LaLuCl2Br4 (C2)

LaLuCl2Br4 was modelled from YClBr2 (C2/m) by replacing 50% of the Y by Lu in an ordered pattern, then replacing Y by La.

Method
VASP relaxed the cell in HSE06+D3, with PBE PAW potentials (Cl, Br, La, Lu), a 500 eV cutoff, Gaussian smearing of 0.02 eV, 25% exact exchange screened at 0.2 1/Å, and energies, forces and stresses corrected to twice the k-points along each axis by r2SCAN's change. A copy was also relaxed with r2SCAN+D3(BJ) (VASP) and the machine-learned potential SevenNet-l3i5+D3(BJ).

Computing times, on virtual CPUs of a shared Intel Xeon server
Method | k-points | One run
HSE06+D3 (VASP) | 3×3×3 | 8.1 min on 16 CPUs
r2SCAN+D3(BJ) (VASP) | 5×5×4 | 3.5 min on 4 CPUs
r2SCAN (VASP) | 5×5×4 | 9.6 min on 2 CPUs
MGGAC (VASP) | 5×5×4 | 5.9 min on 2 CPUs
B1WC (VASP) | 3×3×2 | 2.6 min on 8 CPUs
HSE06+BSE (VASP) | 4×4×4 | 40 min on 16 CPUs
SevenNet-l3i5+D3(BJ) | n/a | under 1 s on 1 CPU
One run is the wall time to compute the 8-atom cell from scratch, at fixed geometry with those k-points, plus any analysis of its bands, orbitals and charges, which differs between methods. Semilocal runs correct the energies, forces and stresses of HSE06+D3 (VASP) for a coarse k-mesh, and a single run's time leaves them out. The time of a method with +BSE in its name includes its semilocal bands and screening, but not the run whose gap it borrows.

The formation energy's elemental references include the Br2 molecule. HSE06+D3 (VASP): In tests on layered crystals, this functional mostly had a layer's own lattice within 1%, but put the layers 2 to 3% too far apart. The HSE06+D3 k-mesh is coarse, which can put its gap about 0.05 eV off. A review of the runs doubts the band gap from B1WC (VASP), as the step to a band edge, which was taken from another method's bands, may not hold here.

Structure
The crystal is monoclinic, C2 (No. 5), with a = 7.364 Å, b = 12.395 Å, c = 6.932 Å, β = 110.2°. Its sites are Cl 4c (0.200, 0.0104, 0.230); Br 4c (0.230, 0.1703, 0.760), 4c (0.243, 0.3192, 0.244); Lu 2a (0, 0.1647, 0); La 2a (0, 0.8354, 0). La has 4 Br at 2.94 to 2.95 and 2 Cl at 2.79 Å; Lu has 4 Br at 2.76 and 2 Cl at 2.60 Å.

Stability
At 0 K, SevenNet-l3i5+D3(BJ) finds a vibration that is very soft or unstable.

Properties
Property | Method and value
Band gap (eV) | HSE06+D3 gives 5.39, r2SCAN+D3(BJ) gives 4.31
Formation energy (eV/atom) | r2SCAN+D3(BJ) gives −2.452, SevenNet-l3i5+D3(BJ) gives −2.249
Volume per atom (Å³) | HSE06+D3 gives 37.11, r2SCAN+D3(BJ) gives 35.06, SevenNet-l3i5+D3(BJ) gives 34.39
Bulk modulus (GPa) | SevenNet-l3i5+D3(BJ) gives 10

In HSE06+D3 the gap is indirect.